HfCo4Al5 (P4/mmm)

This crystal was derived from TiCo4Al5 (P4/mmm) by replacing Ti by Hf.

The geometry is from r2SCAN (VASP, 450 eV cutoff) under symmetry constraints. Single-point runs followed with the hybrid HSE06 (VASP). Values from PBEsol (VASP) and the machine-learned potential MACE-MPA-0 follow a separate relaxation.

Computing times, on virtual CPUs of a shared Intel Xeon server
Method | k-points | One run
r2SCAN (VASP) | 12×12×2 | not given
r2SCAN (GPAW) | 12×12×2 | 4.6 min on 4 CPUs
PBEsol (VASP) | 12×12×2 | not given
OFR2 (VASP) | 12×12×2 | not given
LAK (VASP) | 12×12×2 | not given
HSE06 (VASP) | 12×12×2 | not given
MACE-MPA-0 | n/a | under 1 s on 1 CPU
One run is the wall time to compute the 10-atom cell from scratch, at fixed geometry with those k-points, plus any analysis of its bands, orbitals and charges, which differs between methods. HSE06 (VASP) takes its exact exchange from every second k-point along each axis.

The properties listed below are for a state with no moment on Co. HSE06 tends to make a metal's bands too wide and its moments too large, so a GGA is often nearer to measurement. The density of states is a broadened average over interpolated bands, and can be 20% or more from the value at the Fermi level itself.

The crystal is tetragonal (P4/mmm). Its primitive cell in POSCAR format:
HfCo4Al5
1.0
2.8409 0 0
0 2.8409 0
0 0 15.6244
Al Hf Co
5 1 4
Direct
0.5 0.5 0.5
0.5 0.5 0.1383
0.5 0.5 0.8617
0.5 0.5 0.3192
0.5 0.5 0.6808
0 0 0
0 0 0.2296
0 0 0.7704
0 0 0.4103
0 0 0.5897

Property | Method and value
Formation energy (eV/atom) | r2SCAN gives −0.516, PBEsol gives −0.565, MACE-MPA-0 gives −0.552
Volume per atom (Å³) | r2SCAN gives 12.61, PBEsol gives 12.59, MACE-MPA-0 gives 12.82
Bulk modulus (GPa) | MACE-MPA-0 gives 173
Density of states at E_F (states/eV per atom) | r2SCAN gives 0.36, HSE06 gives 0.17, PBEsol gives 0.44

It has no band gap in r2SCAN, and the states at the Fermi level are mainly Co d. It has none in HSE06 either.

At 0 K, MACE-MPA-0 finds no imaginary vibration in a supercell of 40 atoms.